Relaxed structures: Sn3GeSi2N8

Biaxial strain was applied to Sn3GeSi2N8 in the (010) plane. Positive strain is tensile. Indices refer to the conventional cell of the ordered crystal (Pm). The atoms and the rest of the lattice relaxed, so that the only stress is the imposed one.

Sn3GeSi2N8 (Pm), relaxed in PBE+D3(BJ) (SIESTA):
{"group": "Pm", "cell": {"a": 8.365, "b": 3.198, "c": 8.371, "beta": 119.39}, "sites": [["Ge", "1b", 0.2185, 0.5, 0.4025], ["N", "1a", 0.0589, 0, 0.7274], ["N", "1a", 0.2722, 0, 0.3156], ["N", "1a", 0.6861, 0, 0.3278], ["N", "1a", 0.722, 0, 0.0067], ["N", "1b", 0.3073, 0.5, 0.6551], ["N", "1b", 0.3515, 0.5, 0.9914], ["N", "1b", 0.6434, 0.5, 0.6353], ["N", "1b", 0.9618, 0.5, 0.3139], ["Si", "1a", 0.8396, 0, 0.2459], ["Si", "1b", 0.1734, 0.5, 0.7604], ["Sn", "1a", 0.4083, 0, 0.1643], ["Sn", "1a", 0.7738, 0, 0.6033], ["Sn", "1b", 0.5833, 0.5, 0.8503]]}

Sn3GeSi2N8 (Pm), -1.6% biaxial strain in the (010) plane, relaxed in PBE (VASP):
{"group": "Pm", "cell": {"a": 8.232, "b": 3.229, "c": 8.296, "beta": 119.54}, "sites": [["Ge", "1b", 0.815, 0.5, 0.5962], ["N", "1a", 0.3439, 0, 0.2832], ["N", "1a", 0.3567, 0, 0.6749], ["N", "1a", 0.7026, 0, 0.9948], ["N", "1a", 0.9535, 0, 0.6734], ["N", "1b", 0.0164, 0.5, 0.3455], ["N", "1b", 0.3388, 0.5, 0.0054], ["N", "1b", 0.6526, 0.5, 0.6936], ["N", "1b", 0.6549, 0.5, 0.3434], ["Si", "1a", 0.5931, 0, 0.7567], ["Si", "1b", 0.4154, 0.5, 0.2412], ["Sn", "1a", 0.176, 0, 0.4003], ["Sn", "1a", 0.2395, 0, 0.8392], ["Sn", "1b", 0.7416, 0.5, 0.1524]]}

Sn3GeSi2N8 (Pm), -1.6% biaxial strain in the (010) plane, relaxed in PBE+D3(BJ) (SIESTA):
{"group": "Pm", "cell": {"a": 8.235, "b": 3.219, "c": 8.241, "beta": 119.41}, "sites": [["Ge", "1b", 0.2205, 0.5, 0.4013], ["N", "1a", 0.0587, 0, 0.7336], ["N", "1a", 0.2666, 0, 0.3096], ["N", "1a", 0.6871, 0, 0.3284], ["N", "1a", 0.73, 0, 0.0054], ["N", "1b", 0.3062, 0.5, 0.6542], ["N", "1b", 0.3563, 0.5, 0.9915], ["N", "1b", 0.6359, 0.5, 0.6302], ["N", "1b", 0.9627, 0.5, 0.3162], ["Si", "1a", 0.8431, 0, 0.2475], ["Si", "1b", 0.1708, 0.5, 0.7598], ["Sn", "1a", 0.4079, 0, 0.1628], ["Sn", "1a", 0.7707, 0, 0.6054], ["Sn", "1b", 0.5836, 0.5, 0.8543]]}

Sn3GeSi2N8 (Pm), -0.8% biaxial strain in the (010) plane, relaxed in PBE (VASP):
{"group": "Pm", "cell": {"a": 8.299, "b": 3.216, "c": 8.363, "beta": 119.54}, "sites": [["Ge", "1b", 0.8133, 0.5, 0.5955], ["N", "1a", 0.3468, 0, 0.2856], ["N", "1a", 0.3566, 0, 0.6752], ["N", "1a", 0.6977, 0, 0.9947], ["N", "1a", 0.953, 0, 0.6714], ["N", "1b", 0.0182, 0.5, 0.3418], ["N", "1b", 0.3354, 0.5, 0.0052], ["N", "1b", 0.6534, 0.5, 0.695], ["N", "1b", 0.655, 0.5, 0.3428], ["Si", "1a", 0.5925, 0, 0.7581], ["Si", "1b", 0.4164, 0.5, 0.2406], ["Sn", "1a", 0.179, 0, 0.4012], ["Sn", "1a", 0.2387, 0, 0.8381], ["Sn", "1b", 0.7441, 0.5, 0.1547]]}

Sn3GeSi2N8 (Pm), -0.8% biaxial strain in the (010) plane, relaxed in PBE+D3(BJ) (SIESTA):
{"group": "Pm", "cell": {"a": 8.302, "b": 3.208, "c": 8.308, "beta": 119.41}, "sites": [["Ge", "1b", 0.2195, 0.5, 0.4019], ["N", "1a", 0.0588, 0, 0.7301], ["N", "1a", 0.2699, 0, 0.3131], ["N", "1a", 0.6865, 0, 0.3282], ["N", "1a", 0.7258, 0, 0.0062], ["N", "1b", 0.3068, 0.5, 0.6546], ["N", "1b", 0.3535, 0.5, 0.9913], ["N", "1b", 0.6399, 0.5, 0.6329], ["N", "1b", 0.9622, 0.5, 0.3149], ["Si", "1a", 0.8412, 0, 0.2467], ["Si", "1b", 0.1721, 0.5, 0.76], ["Sn", "1a", 0.4081, 0, 0.1635], ["Sn", "1a", 0.7723, 0, 0.6044], ["Sn", "1b", 0.5834, 0.5, 0.8521]]}

Sn3GeSi2N8 (Pm), +0.8% biaxial strain in the (010) plane, relaxed in PBE (VASP):
{"group": "Pm", "cell": {"a": 8.432, "b": 3.193, "c": 8.498, "beta": 119.54}, "sites": [["Ge", "1b", 0.8102, 0.5, 0.5943], ["N", "1a", 0.3508, 0, 0.2887], ["N", "1a", 0.3567, 0, 0.6759], ["N", "1a", 0.6911, 0, 0.9947], ["N", "1a", 0.9518, 0, 0.6687], ["N", "1b", 0.0211, 0.5, 0.3365], ["N", "1b", 0.3306, 0.5, 0.005], ["N", "1b", 0.6538, 0.5, 0.6968], ["N", "1b", 0.6549, 0.5, 0.3417], ["Si", "1a", 0.5916, 0, 0.7607], ["Si", "1b", 0.4178, 0.5, 0.2392], ["Sn", "1a", 0.1842, 0, 0.4029], ["Sn", "1a", 0.2371, 0, 0.8363], ["Sn", "1b", 0.7483, 0.5, 0.1585]]}

Sn3GeSi2N8 (Pm), +0.8% biaxial strain in the (010) plane, relaxed in PBE+D3(BJ) (SIESTA):
{"group": "Pm", "cell": {"a": 8.435, "b": 3.189, "c": 8.442, "beta": 119.41}, "sites": [["Ge", "1b", 0.2176, 0.5, 0.4033], ["N", "1a", 0.0593, 0, 0.7245], ["N", "1a", 0.2749, 0, 0.3189], ["N", "1a", 0.6856, 0, 0.3275], ["N", "1a", 0.7174, 0, 0.0071], ["N", "1b", 0.3079, 0.5, 0.6558], ["N", "1b", 0.3486, 0.5, 0.9918], ["N", "1b", 0.6477, 0.5, 0.6377], ["N", "1b", 0.961, 0.5, 0.3123], ["Si", "1a", 0.8377, 0, 0.2448], ["Si", "1b", 0.1749, 0.5, 0.761], ["Sn", "1a", 0.4083, 0, 0.1652], ["Sn", "1a", 0.7756, 0, 0.6022], ["Sn", "1b", 0.5835, 0.5, 0.8479]]}

Sn3GeSi2N8 (Pm), +1.6% biaxial strain in the (010) plane, relaxed in PBE (VASP):
{"group": "Pm", "cell": {"a": 8.499, "b": 3.182, "c": 8.566, "beta": 119.54}, "sites": [["Ge", "1b", 0.8089, 0.5, 0.5938], ["N", "1a", 0.3521, 0, 0.2897], ["N", "1a", 0.3569, 0, 0.6761], ["N", "1a", 0.6887, 0, 0.9947], ["N", "1a", 0.9512, 0, 0.6677], ["N", "1b", 0.0222, 0.5, 0.3347], ["N", "1b", 0.3291, 0.5, 0.0049], ["N", "1b", 0.654, 0.5, 0.6976], ["N", "1b", 0.6546, 0.5, 0.3411], ["Si", "1a", 0.5913, 0, 0.7619], ["Si", "1b", 0.4183, 0.5, 0.2385], ["Sn", "1a", 0.1862, 0, 0.4037], ["Sn", "1a", 0.2366, 0, 0.8356], ["Sn", "1b", 0.75, 0.5, 0.16]]}

Sn3GeSi2N8 (Pm), +1.6% biaxial strain in the (010) plane, relaxed in PBE+D3(BJ) (SIESTA):
{"group": "Pm", "cell": {"a": 8.502, "b": 3.181, "c": 8.509, "beta": 119.41}, "sites": [["Ge", "1b", 0.2168, 0.5, 0.4041], ["N", "1a", 0.0597, 0, 0.7219], ["N", "1a", 0.2771, 0, 0.3219], ["N", "1a", 0.6851, 0, 0.3269], ["N", "1a", 0.7133, 0, 0.0073], ["N", "1b", 0.3087, 0.5, 0.6567], ["N", "1b", 0.3456, 0.5, 0.9922], ["N", "1b", 0.6518, 0.5, 0.64], ["N", "1b", 0.9603, 0.5, 0.311], ["Si", "1a", 0.836, 0, 0.2436], ["Si", "1b", 0.1762, 0.5, 0.7616], ["Sn", "1a", 0.4081, 0, 0.166], ["Sn", "1a", 0.7773, 0, 0.6009], ["Sn", "1b", 0.5839, 0.5, 0.8458]]}

Sn3GeSi2N8 (Pm), +1.6% biaxial strain in the (010) plane, other dimensions held, relaxed in PBE (VASP):
{"group": "Pm", "cell": {"a": 8.499, "b": 3.204, "c": 8.566, "beta": 119.54}, "sites": [["Ge", "1b", 0.8086, 0.5, 0.594], ["N", "1a", 0.3526, 0, 0.2893], ["N", "1a", 0.3567, 0, 0.6763], ["N", "1a", 0.6887, 0, 0.9956], ["N", "1a", 0.9505, 0, 0.6674], ["N", "1b", 0.0234, 0.5, 0.3338], ["N", "1b", 0.3277, 0.5, 0.0042], ["N", "1b", 0.6541, 0.5, 0.6985], ["N", "1b", 0.6548, 0.5, 0.3409], ["Si", "1a", 0.5913, 0, 0.7625], ["Si", "1b", 0.4183, 0.5, 0.2382], ["Sn", "1a", 0.1865, 0, 0.4034], ["Sn", "1a", 0.2361, 0, 0.8358], ["Sn", "1b", 0.7507, 0.5, 0.1601]]}

Sn3GeSi2N8 (Pm), +1.6% biaxial strain in the (010) plane, other dimensions held, relaxed in PBE+D3(BJ) (SIESTA):
{"group": "Pm", "cell": {"a": 8.502, "b": 3.199, "c": 8.509, "beta": 119.41}, "sites": [["Ge", "1b", 0.2164, 0.5, 0.4039], ["N", "1a", 0.0604, 0, 0.7216], ["N", "1a", 0.2776, 0, 0.3229], ["N", "1a", 0.685, 0, 0.3269], ["N", "1a", 0.7116, 0, 0.0068], ["N", "1b", 0.309, 0.5, 0.6568], ["N", "1b", 0.3445, 0.5, 0.9929], ["N", "1b", 0.6541, 0.5, 0.6411], ["N", "1b", 0.9596, 0.5, 0.3097], ["Si", "1a", 0.8355, 0, 0.2431], ["Si", "1b", 0.1765, 0.5, 0.7618], ["Sn", "1a", 0.4077, 0, 0.1657], ["Sn", "1a", 0.778, 0, 0.6012], ["Sn", "1b", 0.5844, 0.5, 0.8455]]}
